Relaxed structures: CsRbNi2Cl6

One point defect at a time was put into CsRbNi2Cl6: Cl vacancy (site 1 of 2); Cl vacancy (site 2 of 2); F interstitial. The perfect cell has 30 atoms. Its lattice was held, and the atoms relaxed.

A neutral Cl vacancy (site 1 of 2) in CsRbNi2Cl6 (P-6m2), 30-atom cell, spin-polarized, relaxed in r2SCAN:
{"group": "C2", "cell": {"a": 13.815, "b": 12.322, "c": 9.256, "beta": 98.78}, "sites": [["Cl", "2a", 0, 0.069, 0], ["Cl", "4c", 0.0769, 0.8379, 0.1529], ["Cl", "4c", 0.077, 0.495, 0.6549], ["Cl", "4c", 0.0835, 0.3371, 0.1907], ["Cl", "4c", 0.0901, 0.9927, 0.6769], ["Cl", "4c", 0.1682, 0.7625, 0.8272], ["Cl", "4c", 0.1719, 0.5781, 0.3278], ["Cl", "4c", 0.2343, 0.3385, 0.4929], ["Cl", "4c", 0.2448, 0.9893, 0.9854], ["Cs", "2a", 0, 0.5802, 0], ["Cs", "4c", 0.1705, 0.0796, 0.332], ["Ni", "4c", 0.0799, 0.428, 0.4203], ["Ni", "4c", 0.0838, 0.915, 0.9146], ["Ni", "4c", 0.2458, 0.4162, 0.2558], ["Rb", "2b", 0, 0.7484, 0.5], ["Rb", "4c", 0.1725, 0.2482, 0.8442]]}

A neutral Cl vacancy (site 1 of 2) in CsRbNi2Cl6 (P-6m2), 30-atom cell, spin-polarized, relaxed in PBE:
{"group": "C2", "cell": {"a": 14.011, "b": 12.547, "c": 9.404, "beta": 98.48}, "sites": [["Cl", "2a", 0, 0.0672, 0], ["Cl", "4c", 0.0744, 0.4858, 0.6499], ["Cl", "4c", 0.0758, 0.8404, 0.1499], ["Cl", "4c", 0.088, 0.3392, 0.1912], ["Cl", "4c", 0.0904, 0.9931, 0.6804], ["Cl", "4c", 0.1657, 0.7652, 0.8268], ["Cl", "4c", 0.1725, 0.5774, 0.3272], ["Cl", "4c", 0.236, 0.3412, 0.4884], ["Cl", "4c", 0.2426, 0.9884, 0.9833], ["Cs", "2a", 0, 0.5802, 0], ["Cs", "4c", 0.1716, 0.0802, 0.3318], ["Ni", "4c", 0.083, 0.9159, 0.9145], ["Ni", "4c", 0.0843, 0.4282, 0.4164], ["Ni", "4c", 0.2481, 0.4173, 0.2548], ["Rb", "2b", 0, 0.7484, 0.5], ["Rb", "4c", 0.176, 0.2468, 0.8491]]}

A neutral Cl vacancy (site 2 of 2) in CsRbNi2Cl6 (P-6m2), 30-atom cell, spin-polarized, relaxed in r2SCAN:
{"group": "C2", "cell": {"a": 13.815, "b": 12.322, "c": 9.256, "beta": 98.78}, "sites": [["Cl", "2a", 0, 0.5981, 0], ["Cl", "4c", 0.0766, 0.828, 0.1524], ["Cl", "4c", 0.0774, 0.1717, 0.6561], ["Cl", "4c", 0.0847, 0.3292, 0.1909], ["Cl", "4c", 0.0901, 0.6738, 0.6763], ["Cl", "4c", 0.169, 0.9046, 0.8291], ["Cl", "4c", 0.1712, 0.0898, 0.3291], ["Cl", "4c", 0.2346, 0.3282, 0.4919], ["Cl", "4c", 0.2452, 0.6758, 0.9858], ["Cs", "2b", 0, 0.9166, 0.5], ["Cs", "4c", 0.1659, 0.418, 0.837], ["Ni", "4c", 0.0798, 0.2389, 0.4208], ["Ni", "4c", 0.0841, 0.7514, 0.9145], ["Ni", "4c", 0.2463, 0.2504, 0.2554], ["Rb", "2a", 0, 0.0857, 0], ["Rb", "4c", 0.1776, 0.5894, 0.327]]}

A neutral Cl vacancy (site 2 of 2) in CsRbNi2Cl6 (P-6m2), 30-atom cell, spin-polarized, relaxed in PBE:
{"group": "C2", "cell": {"a": 14.011, "b": 12.547, "c": 9.404, "beta": 98.48}, "sites": [["Cl", "2a", 0, 0.6006, 0], ["Cl", "4c", 0.0746, 0.178, 0.6504], ["Cl", "4c", 0.0754, 0.8263, 0.1496], ["Cl", "4c", 0.0876, 0.3268, 0.1922], ["Cl", "4c", 0.0906, 0.6746, 0.6801], ["Cl", "4c", 0.1675, 0.9024, 0.829], ["Cl", "4c", 0.1725, 0.0902, 0.3279], ["Cl", "4c", 0.2353, 0.3252, 0.4883], ["Cl", "4c", 0.2431, 0.6775, 0.984], ["Cs", "2b", 0, 0.9171, 0.5], ["Cs", "4c", 0.1669, 0.4191, 0.8402], ["Ni", "4c", 0.0836, 0.7513, 0.9146], ["Ni", "4c", 0.0838, 0.2372, 0.4169], ["Ni", "4c", 0.2479, 0.2495, 0.2544], ["Rb", "2a", 0, 0.0842, 0], ["Rb", "4c", 0.1789, 0.5901, 0.3262]]}

A neutral F interstitial in CsRbNi2Cl6 (P-6m2), 30-atom cell, spin-polarized, relaxed in r2SCAN:
31
Lattice="3.557 6.1609 -5.9215 3.557 -6.1609 -5.9215 -7.114 0 -5.9215" pbc="T T T"
Ni -0.072 -0.086 -14.682
Cl 0.04 -2.047 -13.414
Cl -1.782 0.753 -13.369
Cl 1.452 1.025 -13.162
Ni 7.042 -0.054 -11.776
Ni -0.312 0.826 -11.634
Cl -0.755 2.946 -11.182
Cs 0.029 -4.157 -10.451
Cl -1.446 -0.85 -10.402
Cl -3.627 -4.304 -10.268
Cl 5.436 -1.002 -10.326
Cs 3.468 1.933 -10.275
Cs -3.744 1.994 -10.198
Cl -2.001 5.321 -10.195
F 0.737 1.009 -10.058
Cl 2.006 -1.507 -9.905
Ni 0.357 -0.373 -8.789
Rb -3.378 -1.84 -7.875
Cl -1.385 0.887 -7.504
Cl 1.868 -5.276 -7.354
Cl -0.045 -2.083 -7.283
Cl -5.515 0.843 -7.325
Rb -0.101 4.07 -7.254
Cl 3.47 4.2 -7.309
Rb 3.657 -2.247 -7.203
Cl 1.828 0.672 -7.213
Ni 0.031 -0.137 -5.861
Cl -1.68 -1.015 -4.405
Cl 0 1.74 -4.415
Cl 1.602 -1.126 -4.329
Ni -0.066 -0.117 -2.898

A neutral F interstitial in CsRbNi2Cl6 (P-6m2), 30-atom cell, spin-polarized, relaxed in PBE:
31
Lattice="3.6221 6.2737 -5.9963 3.6221 -6.2737 -5.9963 -7.2442 0 -5.9963" pbc="T T T"
Ni -0.07 -0.101 -14.876
Cl 0.075 -2.112 -13.647
Cl -1.769 0.706 -13.506
Cl 1.437 1.012 -13.324
Ni 7.154 -0.01 -11.92
Ni -0.305 0.811 -11.77
Cl -0.756 2.938 -11.307
Cs 0.015 -4.236 -10.635
Cl 5.55 -0.971 -10.465
Cl -1.428 -0.868 -10.511
Cl -3.725 -4.372 -10.395
Cs 3.537 1.983 -10.373
Cs -3.826 2.08 -10.375
Cl -2.07 5.473 -10.375
F 0.796 0.943 -10.182
Cl 2.007 -1.616 -9.903
Ni 0.38 -0.409 -8.867
Rb -3.475 -1.873 -7.94
Cl -1.315 0.879 -7.628
Cl 1.92 -5.351 -7.453
Rb -0.132 4.178 -7.51
Cl -0.068 -2.072 -7.351
Cl -5.662 0.874 -7.431
Cl 3.49 4.356 -7.406
Cl 1.873 0.617 -7.276
Rb 3.772 -2.297 -7.243
Ni 0.044 -0.132 -5.921
Cl -1.693 -0.987 -4.465
Cl -0.005 1.753 -4.492
Cl 1.58 -1.114 -4.35
Ni -0.088 -0.083 -2.932
